Relaxed structures: NbPS

In NbPS, every P atom was replaced by N, As or Sb. Each began in the structure of NbPS, and the atoms and the lattice relaxed within its symmetry.

NbPS (Immm), relaxed in BEEF-vdW (VASP):
{"group": "Immm", "cell": {"a": 3.474, "b": 4.734, "c": 11.99}, "sites": [["Nb", "4i", 0, 0, 0.3768], ["P", "4g", 0, 0.2378, 0], ["S", "4j", 0, 0.5, 0.2869]]}

NbPS (Immm), relaxed in HSE06 (our DFT code):
{"group": "Immm", "cell": {"a": 3.47, "b": 4.694, "c": 11.796}, "sites": [["Nb", "4i", 0, 0, 0.3778], ["P", "4g", 0, 0.2349, 0], ["S", "4j", 0, 0.5, 0.2866]]}

NbPS (Immm), relaxed in HISS (our DFT code):
{"group": "Immm", "cell": {"a": 3.49, "b": 4.679, "c": 11.706}, "sites": [["Nb", "4i", 0, 0, 0.3782], ["P", "4g", 0, 0.2337, 0], ["S", "4j", 0, 0.5, 0.2864]]}

NbPS (Immm), relaxed in optB88-vdW (CP2K):
{"group": "Immm", "cell": {"a": 3.493, "b": 4.776, "c": 12.025}, "sites": [["Nb", "4i", 0, 0, 0.3761], ["P", "4g", 0, 0.2363, 0], ["S", "4j", 0, 0.5, 0.2867]]}

NbNS (Immm), relaxed in PBEsol (our DFT code):
{"group": "Immm", "cell": {"a": 3.244, "b": 4.767, "c": 10.931}, "sites": [["N", "4g", 0, 0.3512, 0], ["Nb", "4i", 0, 0, 0.3801], ["S", "4j", 0, 0.5, 0.2989]]}

NbNS (Immm), relaxed in BEEF-vdW (VASP):
{"group": "Immm", "cell": {"a": 3.299, "b": 4.853, "c": 10.979}, "sites": [["N", "4g", 0, 0.3519, 0], ["Nb", "4i", 0, 0, 0.3798], ["S", "4j", 0, 0.5, 0.2994]]}

NbNS (Immm), relaxed in HSE06 (our DFT code):
{"group": "Immm", "cell": {"a": 3.27, "b": 4.789, "c": 10.903}, "sites": [["N", "4g", 0, 0.3532, 0], ["Nb", "4i", 0, 0, 0.3817], ["S", "4j", 0, 0.5, 0.2985]]}

NbAsS (Immm), relaxed in BEEF-vdW (VASP):
{"group": "Immm", "cell": {"a": 3.531, "b": 5.08, "c": 12.0}, "sites": [["As", "4g", 0, 0.2487, 0], ["Nb", "4i", 0, 0, 0.3669], ["S", "4j", 0, 0.5, 0.2897]]}

NbAsS (Immm), relaxed in HSE06 (our DFT code):
{"group": "Immm", "cell": {"a": 3.517, "b": 4.933, "c": 11.882}, "sites": [["As", "4g", 0, 0.2432, 0], ["Nb", "4i", 0, 0, 0.3684], ["S", "4j", 0, 0.5, 0.2885]]}

NbAsS (Immm), relaxed in HISS (our DFT code) (doubtful: it relaxed to a cell whose proportions differ from the given one's by over 8%):
{"group": "Immm", "cell": {"a": 3.728, "b": 4.865, "c": 11.412}, "sites": [["As", "4g", 0, 0.2398, 0], ["Nb", "4i", 0, 0, 0.3741], ["S", "4j", 0, 0.5, 0.2853]]}

NbAsS (Immm), relaxed in optB88-vdW (CP2K):
{"group": "Immm", "cell": {"a": 3.549, "b": 5.101, "c": 12.061}, "sites": [["As", "4g", 0, 0.2484, 0], ["Nb", "4i", 0, 0, 0.3665], ["S", "4j", 0, 0.5, 0.2896]]}

NbSbS (Immm), unstable to distortion according to a learned potential, relaxed in r2SCAN (our DFT code):
{"group": "Immm", "cell": {"a": 3.591, "b": 5.494, "c": 12.395}, "sites": [["Nb", "4i", 0, 0, 0.3574], ["S", "4j", 0, 0.5, 0.2872], ["Sb", "4g", 0, 0.2459, 0]]}

NbSbS (Immm), unstable to distortion according to a learned potential, relaxed in PBEsol (our DFT code):
{"group": "Immm", "cell": {"a": 3.527, "b": 5.458, "c": 12.243}, "sites": [["Nb", "4i", 0, 0, 0.3564], ["S", "4j", 0, 0.5, 0.2896], ["Sb", "4g", 0, 0.2447, 0]]}

NbSbS (Immm), unstable to distortion according to a learned potential, relaxed in BEEF-vdW (VASP):
{"group": "Immm", "cell": {"a": 3.578, "b": 5.595, "c": 12.447}, "sites": [["Nb", "4i", 0, 0, 0.3572], ["S", "4j", 0, 0.5, 0.2874], ["Sb", "4g", 0, 0.2463, 0]]}

NbSbS (Immm), unstable to distortion according to a learned potential, relaxed in HSE06 (our DFT code):
{"group": "Immm", "cell": {"a": 3.586, "b": 5.428, "c": 12.23}, "sites": [["Nb", "4i", 0, 0, 0.3572], ["S", "4j", 0, 0.5, 0.2893], ["Sb", "4g", 0, 0.2456, 0]]}

NbAsS (Immm), held on the lattice of NbPS, relaxed in r2SCAN (our DFT code):
{"group": "Immm", "cell": {"a": 3.49, "b": 4.715, "c": 11.917}, "sites": [["As", "4g", 0, 0.2414, 0], ["Nb", "4i", 0, 0, 0.3686], ["S", "4j", 0, 0.5, 0.2886]]}

NbAsS (Immm), held on the lattice of NbPS, relaxed in PBEsol (our DFT code):
{"group": "Immm", "cell": {"a": 3.398, "b": 4.686, "c": 11.898}, "sites": [["As", "4g", 0, 0.2409, 0], ["Nb", "4i", 0, 0, 0.3673], ["S", "4j", 0, 0.5, 0.2901]]}

NbAsS (Immm), held on the lattice of NbPS, relaxed in BEEF-vdW (VASP):
{"group": "Immm", "cell": {"a": 3.474, "b": 4.734, "c": 11.99}, "sites": [["As", "4g", 0, 0.2421, 0], ["Nb", "4i", 0, 0, 0.3676], ["S", "4j", 0, 0.5, 0.2895]]}

NbAsS (Immm), held on the lattice of NbPS, relaxed in HSE06 (our DFT code):
{"group": "Immm", "cell": {"a": 3.471, "b": 4.694, "c": 11.798}, "sites": [["As", "4g", 0, 0.2408, 0], ["Nb", "4i", 0, 0, 0.3681], ["S", "4j", 0, 0.5, 0.2894]]}
